Relaxed structures: In4GaAs2Sb3

In In4GaAs2Sb3, every Sb atom was replaced by P or Bi. Each began in the structure of In4GaAs2Sb3, and the atoms and the lattice relaxed within its symmetry.

In4GaAs2Sb3 (R3m), relaxed in r2SCAN (our DFT code):
{"group": "R3m", "cell": {"a": 4.453, "c": 54.57}, "sites": [["As", "3a", 0, 0, 0.1508], ["As", "3a", 0, 0, 0.5476], ["Ga", "3a", 0, 0, 0.4016], ["In", "3a", 0, 0, 0.0003], ["In", "3a", 0, 0, 0.1994], ["In", "3a", 0, 0, 0.596], ["In", "3a", 0, 0, 0.8024], ["Sb", "3a", 0, 0, 0.3529], ["Sb", "3a", 0, 0, 0.7502], ["Sb", "3a", 0, 0, 0.9487]]}

In4GaAs2Sb3 (R3m), relaxed in HISS (our DFT code):
{"group": "R3m", "cell": {"a": 4.416, "c": 54.16}, "sites": [["As", "3a", 0, 0, 0.1508], ["As", "3a", 0, 0, 0.5478], ["Ga", "3a", 0, 0, 0.4014], ["In", "3a", 0, 0, 0.0003], ["In", "3a", 0, 0, 0.1994], ["In", "3a", 0, 0, 0.5963], ["In", "3a", 0, 0, 0.8023], ["Sb", "3a", 0, 0, 0.3528], ["Sb", "3a", 0, 0, 0.7502], ["Sb", "3a", 0, 0, 0.9487]]}

In4GaAs2Sb3 (R3m), relaxed in LDA (CP2K):
{"group": "R3m", "cell": {"a": 4.401, "c": 53.843}, "sites": [["As", "3a", 0, 0, 0.4525], ["As", "3a", 0, 0, 0.8494], ["Ga", "3a", 0, 0, 0.5983], ["In", "3a", 0, 0, 0.1976], ["In", "3a", 0, 0, 0.404], ["In", "3a", 0, 0, 0.8006], ["In", "3a", 0, 0, 0.9997], ["Sb", "3a", 0, 0, 0.0513], ["Sb", "3a", 0, 0, 0.2498], ["Sb", "3a", 0, 0, 0.647]]}

In4GaAs2P3 (R3m), relaxed in r2SCAN (our DFT code):
{"group": "R3m", "cell": {"a": 4.17, "c": 51.219}, "sites": [["As", "3a", 0, 0, 0.1479], ["As", "3a", 0, 0, 0.5514], ["Ga", "3a", 0, 0, 0.3989], ["In", "3a", 0, 0, 0.0028], ["In", "3a", 0, 0, 0.1992], ["In", "3a", 0, 0, 0.6028], ["In", "3a", 0, 0, 0.7956], ["P", "3a", 0, 0, 0.3528], ["P", "3a", 0, 0, 0.7456], ["P", "3a", 0, 0, 0.9529]]}

In4GaAs2P3 (R3m), relaxed in PBEsol (our DFT code):
{"group": "R3m", "cell": {"a": 4.154, "c": 51.009}, "sites": [["As", "3a", 0, 0, 0.4485], ["As", "3a", 0, 0, 0.8521], ["Ga", "3a", 0, 0, 0.601], ["In", "3a", 0, 0, 0.2045], ["In", "3a", 0, 0, 0.3971], ["In", "3a", 0, 0, 0.8008], ["In", "3a", 0, 0, 0.9972], ["P", "3a", 0, 0, 0.047], ["P", "3a", 0, 0, 0.2545], ["P", "3a", 0, 0, 0.6473]]}

In4GaAs2P3 (R3m), relaxed in HISS (our DFT code):
{"group": "R3m", "cell": {"a": 4.139, "c": 50.908}, "sites": [["As", "3a", 0, 0, 0.4486], ["As", "3a", 0, 0, 0.852], ["Ga", "3a", 0, 0, 0.6011], ["In", "3a", 0, 0, 0.2043], ["In", "3a", 0, 0, 0.3972], ["In", "3a", 0, 0, 0.8008], ["In", "3a", 0, 0, 0.9973], ["P", "3a", 0, 0, 0.0471], ["P", "3a", 0, 0, 0.2543], ["P", "3a", 0, 0, 0.6473]]}

In4GaAs2P3 (R3m), relaxed in LDA (CP2K):
{"group": "R3m", "cell": {"a": 4.127, "c": 50.681}, "sites": [["As", "3a", 0, 0, 0.1479], ["As", "3a", 0, 0, 0.5515], ["Ga", "3a", 0, 0, 0.399], ["In", "3a", 0, 0, 0.0028], ["In", "3a", 0, 0, 0.1992], ["In", "3a", 0, 0, 0.6029], ["In", "3a", 0, 0, 0.7955], ["P", "3a", 0, 0, 0.3528], ["P", "3a", 0, 0, 0.7455], ["P", "3a", 0, 0, 0.953]]}

In4GaAs2Bi3 (R3m), relaxed in PBEsol (our DFT code):
{"group": "R3m", "cell": {"a": 4.518, "c": 55.393}, "sites": [["As", "3a", 0, 0, 0.1512], ["As", "3a", 0, 0, 0.5461], ["Bi", "3a", 0, 0, 0.3534], ["Bi", "3a", 0, 0, 0.7519], ["Bi", "3a", 0, 0, 0.9476], ["Ga", "3a", 0, 0, 0.4029], ["In", "3a", 0, 0, 0.1992], ["In", "3a", 0, 0, 0.5936], ["In", "3a", 0, 0, 0.8046], ["In", "3a", 0, 0, 0.9996]]}

In4GaAs2Bi3 (R3m), relaxed in HISS (our DFT code):
{"group": "R3m", "cell": {"a": 4.492, "c": 55.356}, "sites": [["As", "3a", 0, 0, 0.453], ["As", "3a", 0, 0, 0.8484], ["Bi", "3a", 0, 0, 0.0523], ["Bi", "3a", 0, 0, 0.2485], ["Bi", "3a", 0, 0, 0.6471], ["Ga", "3a", 0, 0, 0.598], ["In", "3a", 0, 0, 0.0004], ["In", "3a", 0, 0, 0.1961], ["In", "3a", 0, 0, 0.4055], ["In", "3a", 0, 0, 0.8007]]}

In4GaAs2Bi3 (R3m), relaxed in LDA (CP2K):
{"group": "R3m", "cell": {"a": 4.475, "c": 54.795}, "sites": [["As", "3a", 0, 0, 0.4537], ["As", "3a", 0, 0, 0.8489], ["Bi", "3a", 0, 0, 0.0523], ["Bi", "3a", 0, 0, 0.2484], ["Bi", "3a", 0, 0, 0.6468], ["Ga", "3a", 0, 0, 0.5973], ["In", "3a", 0, 0, 0.0003], ["In", "3a", 0, 0, 0.1956], ["In", "3a", 0, 0, 0.406], ["In", "3a", 0, 0, 0.8008]]}

In4GaAs2Bi3 (R3m), held on the lattice of In4GaAs2Sb3, relaxed in r2SCAN (our DFT code):
{"group": "R3m", "cell": {"a": 4.454, "c": 54.568}, "sites": [["As", "3a", 0, 0, 0.4541], ["As", "3a", 0, 0, 0.8489], ["Bi", "3a", 0, 0, 0.0523], ["Bi", "3a", 0, 0, 0.2481], ["Bi", "3a", 0, 0, 0.6464], ["Ga", "3a", 0, 0, 0.597], ["In", "3a", 0, 0, 0.0004], ["In", "3a", 0, 0, 0.1954], ["In", "3a", 0, 0, 0.4065], ["In", "3a", 0, 0, 0.8009]]}

In4GaAs2Bi3 (R3m), held on the lattice of In4GaAs2Sb3, relaxed in PBEsol (our DFT code):
{"group": "R3m", "cell": {"a": 4.435, "c": 54.276}, "sites": [["As", "3a", 0, 0, 0.151], ["As", "3a", 0, 0, 0.5457], ["Bi", "3a", 0, 0, 0.3536], ["Bi", "3a", 0, 0, 0.752], ["Bi", "3a", 0, 0, 0.9476], ["Ga", "3a", 0, 0, 0.4031], ["In", "3a", 0, 0, 0.1992], ["In", "3a", 0, 0, 0.5934], ["In", "3a", 0, 0, 0.8047], ["In", "3a", 0, 0, 0.9996]]}

In4GaAs2Bi3 (R3m), held on the lattice of In4GaAs2Sb3, relaxed in HISS (our DFT code):
{"group": "R3m", "cell": {"a": 4.415, "c": 54.167}, "sites": [["As", "3a", 0, 0, 0.1513], ["As", "3a", 0, 0, 0.5466], ["Bi", "3a", 0, 0, 0.3531], ["Bi", "3a", 0, 0, 0.7515], ["Bi", "3a", 0, 0, 0.9478], ["Ga", "3a", 0, 0, 0.4023], ["In", "3a", 0, 0, 0.1993], ["In", "3a", 0, 0, 0.5943], ["In", "3a", 0, 0, 0.804], ["In", "3a", 0, 0, 0.9997]]}

In4GaAs2Bi3 (R3m), held on the lattice of In4GaAs2Sb3, relaxed in LDA (CP2K):
{"group": "R3m", "cell": {"a": 4.401, "c": 53.837}, "sites": [["As", "3a", 0, 0, 0.1509], ["As", "3a", 0, 0, 0.546], ["Bi", "3a", 0, 0, 0.3535], ["Bi", "3a", 0, 0, 0.7518], ["Bi", "3a", 0, 0, 0.9478], ["Ga", "3a", 0, 0, 0.4029], ["In", "3a", 0, 0, 0.1992], ["In", "3a", 0, 0, 0.5938], ["In", "3a", 0, 0, 0.8044], ["In", "3a", 0, 0, 0.9997]]}
